Relaxed structures: SnSSe

In SnSSe, one S atom in 8 (site 1 of 2) was replaced by N, P or Cl. All runs used one cell of 24 atoms, in which the atoms and the lattice relaxed.

N substituting for S (site 1 of 2) in SnSSe (P3m1), 1 in 8, spin-polarized, relaxed in PBE+D3(BJ) (VASP):
{"group": "P3m1", "cell": {"a": 7.454, "c": 11.692}, "sites": [["N", "1a", 0, 0, 0.7], ["S", "1c", "2/3", "1/3", 0.5126], ["S", "3d", 0.0052, 0.5026, 0.7542], ["S", "3d", 0.1686, 0.3371, 0.5021], ["Se", "1b", "1/3", "2/3", 0.263], ["Se", "1c", "2/3", "1/3", 0.9836], ["Se", "3d", 0.1641, 0.3283, 0.9848], ["Se", "3d", 0.3369, 0.1684, 0.265], ["Sn", "1a", 0, 0, 0.129], ["Sn", "1b", "1/3", "2/3", 0.626], ["Sn", "3d", 0.3212, 0.1606, 0.6326], ["Sn", "3d", 0.5003, 0.0006, 0.1234]]}

P substituting for S (site 1 of 2) in SnSSe (P3m1), 1 in 8, spin-polarized, relaxed in PBE+D3(BJ) (VASP):
{"group": "P3m1", "cell": {"a": 7.563, "c": 11.367}, "sites": [["P", "1a", 0, 0, 0.7627], ["S", "1c", "2/3", "1/3", 0.5094], ["S", "3d", 0.0072, 0.5036, 0.7551], ["S", "3d", 0.1665, 0.333, 0.5002], ["Se", "1b", "1/3", "2/3", 0.2595], ["Se", "1c", "2/3", "1/3", 0.9761], ["Se", "3d", 0.1639, 0.3278, 0.977], ["Se", "3d", 0.336, 0.168, 0.2621], ["Sn", "1a", 0, 0, 0.1239], ["Sn", "1b", "1/3", "2/3", 0.6231], ["Sn", "3d", 0.3307, 0.1654, 0.6349], ["Sn", "3d", 0.5012, 0.0024, 0.1192]]}

Cl substituting for S (site 1 of 2) in SnSSe (P3m1), 1 in 8, relaxed in PBE+D3(BJ) (VASP):
{"group": "P3m1", "cell": {"a": 7.551, "c": 11.842}, "sites": [["Cl", "1a", 0, 0, 0.7547], ["S", "1c", "2/3", "1/3", 0.4919], ["S", "3d", 0.1655, 0.3311, 0.5049], ["S", "3d", 0.5017, 0.0035, 0.7484], ["Se", "1b", "1/3", "2/3", 0.2633], ["Se", "1c", "2/3", "1/3", 0.9895], ["Se", "3d", 0.1677, 0.3354, 0.989], ["Se", "3d", 0.3314, 0.1657, 0.2618], ["Sn", "1a", 0, 0, 0.124], ["Sn", "1b", "1/3", "2/3", 0.6292], ["Sn", "3d", 0.3472, 0.1736, 0.6188], ["Sn", "3d", 0.5001, 0.0002, 0.1263]]}
